Relaxed structures: Ti2Sn

In Ti2Sn, every Ti atom was replaced by Li or Mg. Each began in the structure of Ti2Sn, and the atoms and the lattice relaxed within its symmetry.

Li2Sn (P63/mmc), unstable to distortion according to a learned potential, relaxed in PBEsol (VASP):
{"group": "P6_3/mmc", "cell": {"a": 4.706, "c": 5.688}, "sites": [["Li", "2a", 0, 0, 0], ["Li", "2d", "1/3", "2/3", 0.75], ["Sn", "2c", "1/3", "2/3", 0.25]]}

Li2Sn (P63/mmc), unstable to distortion according to a learned potential, relaxed in PBE (Quantum ESPRESSO):
{"group": "P6_3/mmc", "cell": {"a": 4.755, "c": 5.765}, "sites": [["Li", "2a", 0, 0, 0], ["Li", "2d", "1/3", "2/3", 0.75], ["Sn", "2c", "1/3", "2/3", 0.25]]}

Mg2Sn (P63/mmc), relaxed in PBE (Quantum ESPRESSO):
{"group": "P6_3/mmc", "cell": {"a": 5.061, "c": 6.255}, "sites": [["Mg", "2a", 0, 0, 0], ["Mg", "2d", "1/3", "2/3", 0.75], ["Sn", "2c", "1/3", "2/3", 0.25]]}

Li2Sn (P63/mmc), held on the lattice of Ti2Sn, relaxed in PBEsol (VASP):
{"group": "P6_3/mmc", "cell": {"a": 4.693, "c": 5.568}, "sites": [["Li", "2a", 0, 0, 0], ["Li", "2d", "1/3", "2/3", 0.75], ["Sn", "2c", "1/3", "2/3", 0.25]]}

Li2Sn (P63/mmc), held on the lattice of Ti2Sn, relaxed in PBE (Quantum ESPRESSO):
{"group": "P6_3/mmc", "cell": {"a": 4.749, "c": 5.641}, "sites": [["Li", "2a", 0, 0, 0], ["Li", "2d", "1/3", "2/3", 0.75], ["Sn", "2c", "1/3", "2/3", 0.25]]}
